Relaxed structures: Ca2MoO5

In Ca2MoO5, every Ca atom was replaced by Mg, Zn or Sr. Each began in the structure of Ca2MoO5, and the atoms and the lattice relaxed within its symmetry.

Mg2MoO5 (C2), relaxed in PBEsol (GPAW):
{"group": "C2", "cell": {"a": 10.03, "b": 3.921, "c": 6.159, "beta": 127.72}, "sites": [["Mg", "4c", 0.1796, 0.992, 0.7494], ["Mo", "2a", 0, 0.0536, 0], ["O", "2a", 0, 0.503, 0], ["O", "4c", 0.0577, 0.9923, 0.3481], ["O", "4c", 0.2308, 0.9877, 0.1422]]}

Mg2MoO5 (C2), relaxed in r2SCAN (VASP):
{"group": "C2", "cell": {"a": 9.976, "b": 3.934, "c": 6.165, "beta": 127.97}, "sites": [["Mg", "4c", 0.1796, 0.0068, 0.6087], ["Mo", "2a", 0, 0.9489, 0], ["O", "2a", 0, 0.4982, 0], ["O", "4c", 0.0584, 0.0083, 0.7669], ["O", "4c", 0.2328, 0.0112, 0.3223]]}

Zn2MoO5 (C2), relaxed in PBEsol (GPAW):
{"group": "C2", "cell": {"a": 10.162, "b": 3.827, "c": 6.134, "beta": 125.82}, "sites": [["Mo", "2a", 0, 0.9484, 0], ["O", "2a", 0, 0.4926, 0], ["O", "4c", 0.0594, 0.0072, 0.7671], ["O", "4c", 0.2261, 0.0139, 0.3123], ["Zn", "4c", 0.1747, 0.0082, 0.605]]}

Zn2MoO5 (C2), relaxed in r2SCAN (VASP):
{"group": "C2", "cell": {"a": 10.182, "b": 3.844, "c": 6.182, "beta": 126.23}, "sites": [["Mo", "2a", 0, 0.95, 0], ["O", "2a", 0, 0.4936, 0], ["O", "4c", 0.0575, 0.0082, 0.7655], ["O", "4c", 0.2271, 0.0129, 0.3118], ["Zn", "4c", 0.175, 0.0069, 0.6076]]}

Sr2MoO5 (C2), relaxed in PBEsol (GPAW):
{"group": "C2", "cell": {"a": 10.667, "b": 4.628, "c": 6.58, "beta": 123.05}, "sites": [["Mo", "2a", 0, 0.0711, 0], ["O", "2a", 0, 0.4521, 0], ["O", "4c", 0.0408, 0.967, 0.3032], ["O", "4c", 0.2063, 0.0109, 0.1223], ["Sr", "4c", 0.2044, 0.0107, 0.7409]]}

Sr2MoO5 (C2), relaxed in r2SCAN (VASP):
{"group": "C2", "cell": {"a": 10.727, "b": 4.666, "c": 6.623, "beta": 123.07}, "sites": [["Mo", "2a", 0, 0.0702, 0], ["O", "2a", 0, 0.4506, 0], ["O", "4c", 0.041, 0.9655, 0.3022], ["O", "4c", 0.2057, 0.0119, 0.1216], ["Sr", "4c", 0.2051, 0.0124, 0.74]]}

Sr2MoO5 (C2), held on the lattice of Ca2MoO5, relaxed in HSE06 (VASP):
{"group": "C2", "cell": {"a": 10.488, "b": 4.356, "c": 6.443, "beta": 124.44}, "sites": [["Mo", "2a", 0, 0.061, 0], ["O", "2a", 0, 0.4656, 0], ["O", "4c", 0.0437, 0.9375, 0.3042], ["O", "4c", 0.2108, 0.0247, 0.1262], ["Sr", "4c", 0.2021, 0.0247, 0.734]]}

Sr2MoO5 (C2), held on the lattice of Ca2MoO5, relaxed in PBEsol (GPAW):
{"group": "C2", "cell": {"a": 10.401, "b": 4.291, "c": 6.432, "beta": 124.24}, "sites": [["Mo", "2a", 0, 0.0578, 0], ["O", "2a", 0, 0.4714, 0], ["O", "4c", 0.0453, 0.9314, 0.3063], ["O", "4c", 0.2125, 0.0272, 0.1226], ["Sr", "4c", 0.2017, 0.0269, 0.7322]]}

Sr2MoO5 (C2), held on the lattice of Ca2MoO5, relaxed in r2SCAN (VASP):
{"group": "C2", "cell": {"a": 10.433, "b": 4.347, "c": 6.471, "beta": 124.39}, "sites": [["Mo", "2a", 0, 0.0578, 0], ["O", "2a", 0, 0.4682, 0], ["O", "4c", 0.0458, 0.9296, 0.3054], ["O", "4c", 0.2128, 0.0287, 0.1232], ["Sr", "4c", 0.2025, 0.0289, 0.732]]}
